Relaxed structures: Si7C5

One point defect at a time was put into Si7C5: C vacancy (site 5 of 5); Si vacancy (site 7 of 7); Li interstitial. The perfect cell has 24 atoms. Its lattice was held, and the atoms relaxed.

Si7C5 (Pm), relaxed in r2SCAN:
{"group": "Pm", "cell": {"a": 5.219, "b": 2.951, "c": 9.158, "beta": 94.46}, "sites": [["C", "1a", 0.6987, 0, 0.7912], ["C", "1a", 0.9916, 0, 0.7468], ["C", "1b", 0.1489, 0.5, 0.8038], ["C", "1b", 0.4852, 0.5, 0.5164], ["C", "1b", 0.7652, 0.5, 0.4779], ["Si", "1a", 0.3185, 0, 0.4291], ["Si", "1a", 0.4504, 0, 0.1741], ["Si", "1a", 0.752, 0, 0.9969], ["Si", "1a", 0.9486, 0, 0.5405], ["Si", "1b", 0.1226, 0.5, 0.0205], ["Si", "1b", 0.4941, 0.5, 0.7274], ["Si", "1b", 0.8242, 0.5, 0.2754]]}

Si7C5 (Pm), relaxed in PBEsol:
{"group": "Pm", "cell": {"a": 5.185, "b": 2.927, "c": 9.176, "beta": 95.35}, "sites": [["C", "1a", 0.702, 0, 0.7902], ["C", "1a", 0.993, 0, 0.7495], ["C", "1b", 0.1486, 0.5, 0.8035], ["C", "1b", 0.4778, 0.5, 0.5142], ["C", "1b", 0.7563, 0.5, 0.4787], ["Si", "1a", 0.3063, 0, 0.4238], ["Si", "1a", 0.4557, 0, 0.1754], ["Si", "1a", 0.7534, 0, 0.9972], ["Si", "1a", 0.9447, 0, 0.5427], ["Si", "1b", 0.1316, 0.5, 0.0197], ["Si", "1b", 0.492, 0.5, 0.7253], ["Si", "1b", 0.8386, 0.5, 0.2799]]}

A neutral C vacancy (site 5 of 5) in Si7C5 (Pm), 24-atom cell, relaxed in r2SCAN:
23
Lattice="0 -5.9017 0 5.2138 -2.9509 0.2235 0.3213 2.9509 9.1527" pbc="T T T"
Si 4.572 -4.426 0.381
Si 4.717 -7.377 0.462
Si 2.959 -5.902 1.709
Si 2.959 -2.951 1.709
Si 1.033 -4.426 2.428
Si 1.079 -1.475 2.502
Si 3.492 -5.682 4.22
Si 3.492 -3.17 4.22
C 1.231 -4.426 4.286
C 1.296 -1.475 4.39
C 2.748 -1.475 4.84
Si 0.373 -2.953 4.948
Si 0.373 0.002 4.948
Si 2.972 -4.426 6.814
C 0.333 -2.956 6.841
Si 2.874 -1.475 6.776
C 0.333 0.006 6.841
C 1.866 -2.963 7.3
C 1.866 0.013 7.3
C 4.719 -1.475 7.544
C 4.783 -4.426 7.594
Si 1.678 -3.078 9.17
Si 1.678 0.128 9.17

A neutral C vacancy (site 5 of 5) in Si7C5 (Pm), 24-atom cell, relaxed in PBEsol:
23
Lattice="0 -5.8535 0 5.1787 -2.9268 0.2638 0.3894 2.9268 9.1673" pbc="T T T"
Si 4.504 -7.317 0.425
Si 4.608 -4.39 0.431
Si 2.926 -5.815 1.745
Si 2.926 -2.965 1.745
Si 1 -1.463 2.521
Si 0.921 -4.39 2.576
Si 3.542 -5.663 4.184
Si 3.542 -3.117 4.184
C 1.54 -4.39 4.408
C 1.343 -1.463 4.408
C 2.779 -1.463 4.831
Si 0.453 -2.962 4.964
Si 0.453 0.035 4.964
Si 2.981 -4.39 6.832
Si 2.925 -1.463 6.775
C 0.375 -2.939 6.868
C 0.375 0.013 6.868
C 1.887 -2.93 7.316
C 1.887 0.004 7.316
C 4.786 -4.39 7.606
C 4.76 -1.463 7.591
Si 1.715 -2.858 9.201
Si 1.715 -0.069 9.201

A neutral Si vacancy (site 7 of 7) in Si7C5 (Pm), 24-atom cell, relaxed in r2SCAN:
23
Lattice="0 -5.9017 0 5.2138 -2.9509 0.2235 0.3213 2.9509 9.1527" pbc="T T T"
Si 1.341 -5.902 0.077
Si 1.218 -2.951 0.06
Si 4.526 -7.434 0.336
Si 4.526 -4.37 0.336
Si 2.94 -2.951 1.709
Si 1.537 -4.765 2.544
Si 1.537 -1.137 2.544
Si 3.562 -5.902 4.078
Si 3.634 -2.951 4.137
C 1.324 -4.432 4.425
C 1.324 -1.469 4.425
C 2.793 -4.42 4.883
Si 0.382 -2.951 4.86
C 2.793 -1.481 4.883
Si 0.399 0 4.965
Si 2.815 -4.422 6.802
C 0.244 -2.951 6.783
Si 2.815 -1.479 6.802
C 0.245 0 6.846
C 1.758 -2.951 7.304
C 1.774 0 7.328
C 4.66 -4.445 7.523
C 4.66 -1.457 7.523

A neutral Si vacancy (site 7 of 7) in Si7C5 (Pm), 24-atom cell, relaxed in PBEsol:
23
Lattice="0 -5.8535 0 5.1787 -2.9268 0.2638 0.3894 2.9268 9.1673" pbc="T T T"
Si 1.3 -5.854 0.092
Si 1.253 -2.927 0.074
Si 4.434 -7.286 0.378
Si 4.434 -4.422 0.378
Si 2.954 -2.927 1.745
Si 1.453 -4.692 2.555
Si 1.453 -1.162 2.555
Si 3.623 -5.854 4.045
Si 3.689 -2.927 4.14
C 1.378 -4.392 4.457
C 1.378 -1.462 4.457
C 2.831 -4.388 4.879
Si 0.412 -2.927 4.908
C 2.831 -1.466 4.879
Si 0.446 0 5.002
Si 2.868 -4.383 6.81
C 0.296 -2.927 6.838
Si 2.868 -1.47 6.81
C 0.307 0 6.888
C 1.794 -2.927 7.329
C 1.821 0 7.343
C 4.694 -4.4 7.573
C 4.694 -1.454 7.573

A neutral Li interstitial in Si7C5 (Pm), 24-atom cell, relaxed in r2SCAN:
25
Lattice="0 -5.9017 0 5.2138 -2.9509 0.2235 0.3213 2.9509 9.1527" pbc="T T T"
Si 4.557 -7.254 0.316
Si 4.557 -4.549 0.316
Si 2.803 -5.902 1.729
Si 2.818 -2.951 1.685
Li 4.989 -2.951 2.042
Si 1.047 -4.203 2.641
Si 1.047 -1.698 2.641
Si 3.707 -5.902 4.057
Si 3.715 -2.951 4.101
C 1.412 -4.411 4.468
C 1.412 -1.49 4.468
C 2.889 -4.425 4.854
C 2.889 -1.477 4.854
Si 0.477 0 4.929
Si 0.449 -2.951 4.988
Si 2.88 -4.421 6.748
Si 2.88 -1.481 6.748
C 0.265 -2.951 6.84
C 0.289 0 6.793
C 1.818 -2.951 7.278
C 1.84 0 7.26
C 4.694 -4.408 7.521
C 4.694 -1.494 7.521
Si 1.58 -2.951 9.119
Si 1.632 0 9.102

A neutral Li interstitial in Si7C5 (Pm), 24-atom cell, relaxed in PBEsol:
25
Lattice="0 -5.8535 0 5.1787 -2.9268 0.2638 0.3894 2.9268 9.1673" pbc="T T T"
Si 4.477 -7.199 0.349
Si 4.477 -4.508 0.349
Si 2.8 -2.927 1.71
Si 2.785 -5.854 1.768
Li 4.965 -2.927 2.046
Si 1.024 -4.189 2.681
Si 1.024 -1.665 2.681
Si 3.766 -5.854 4.052
Si 3.762 -2.927 4.102
C 1.472 -4.378 4.495
C 1.472 -1.475 4.495
C 2.935 -4.392 4.869
C 2.935 -1.461 4.869
Si 0.497 -2.927 5.021
Si 0.519 0 4.962
Si 2.917 -4.388 6.765
Si 2.917 -1.466 6.765
C 0.329 0 6.83
C 0.306 -2.927 6.877
C 1.842 -2.927 7.286
C 1.857 0 7.277
C 4.716 -4.376 7.567
C 4.716 -1.477 7.567
Si 1.656 -2.927 9.138
Si 1.683 0 9.133
